Relaxed structures: Ta3W2C5

Shear strain was applied to Ta3W2C5 between [1-100] and [11-20]. The strain is the decrease of the right angle between them, in hundredths of a radian. Indices refer to the conventional cell of the ordered crystal (R-3m). On the cubic axes of the simpler crystal in which Ta and W aren't told apart, [11-20] is of the type <110> and [1-100] is of the type <211>. Only the atoms relaxed in the strained cells.

Ta3W2C5 (R-3m), unstable to distortion according to a learned potential, relaxed in r2SCAN+rVV10 (VASP):
{"group": "R-3m", "cell": {"a": 3.124, "c": 38.299}, "sites": [["C", "3a", 0, 0, 0], ["C", "6c", 0, 0, 0.2008], ["C", "6c", 0, 0, 0.3984], ["Ta", "3b", 0, 0, 0.5], ["Ta", "6c", 0, 0, 0.0986], ["W", "6c", 0, 0, 0.2995]]}

Ta3W2C5 (R-3m), +1.8% shear strain between [1-100] and [11-20], relaxed in PBEsol (VASP):
{"group": "P-1", "cell": {"a": 3.09, "b": 3.114, "c": 12.846, "alpha": 83.11, "beta": 83.13, "gamma": 60.78}, "sites": [["C", "1a", 0, 0, 0], ["C", "2i", 0.2007, 0.2009, 0.3978], ["C", "2i", 0.3983, 0.3986, 0.8049], ["Ta", "1h", 0.5, 0.5, 0.5], ["Ta", "2i", 0.0988, 0.098, 0.7036], ["W", "2i", 0.2996, 0.2973, 0.1011]]}

Ta3W2C5 (R-3m), +3.6% shear strain between [1-100] and [11-20], relaxed in PBEsol (VASP):
{"group": "P-1", "cell": {"a": 3.066, "b": 3.114, "c": 12.844, "alpha": 83.18, "beta": 83.22, "gamma": 61.56}, "sites": [["C", "1a", 0, 0, 0], ["C", "2i", 0.2007, 0.2011, 0.3977], ["C", "2i", 0.3983, 0.3984, 0.805], ["Ta", "1h", 0.5, 0.5, 0.5], ["Ta", "2i", 0.0989, 0.0972, 0.7037], ["W", "2i", 0.2994, 0.2962, 0.101]]}

Ta3W2C5 (R-3m), +5.4% shear strain between [1-100] and [11-20], relaxed in PBEsol (VASP):
{"group": "P-1", "cell": {"a": 3.041, "b": 3.115, "c": 12.842, "alpha": 83.25, "beta": 83.31, "gamma": 62.34}, "sites": [["C", "1a", 0, 0, 0], ["C", "2i", 0.2007, 0.2014, 0.3977], ["C", "2i", 0.3985, 0.3976, 0.8052], ["Ta", "1h", 0.5, 0.5, 0.5], ["Ta", "2i", 0.0991, 0.0964, 0.7038], ["W", "2i", 0.2989, 0.2965, 0.1008]]}

Ta3W2C5 (R-3m), +5.4% shear strain between [1-100] and [11-20], relaxed in r2SCAN+rVV10 (VASP):
{"group": "P-1", "cell": {"a": 3.052, "b": 3.126, "c": 12.887, "alpha": 83.25, "beta": 83.31, "gamma": 62.34}, "sites": [["C", "1a", 0, 0, 0], ["C", "2i", 0.2008, 0.2011, 0.3975], ["C", "2i", 0.398, 0.4002, 0.805], ["Ta", "1h", 0.5, 0.5, 0.5], ["Ta", "2i", 0.0989, 0.0942, 0.7045], ["W", "2i", 0.2995, 0.2879, 0.1016]]}
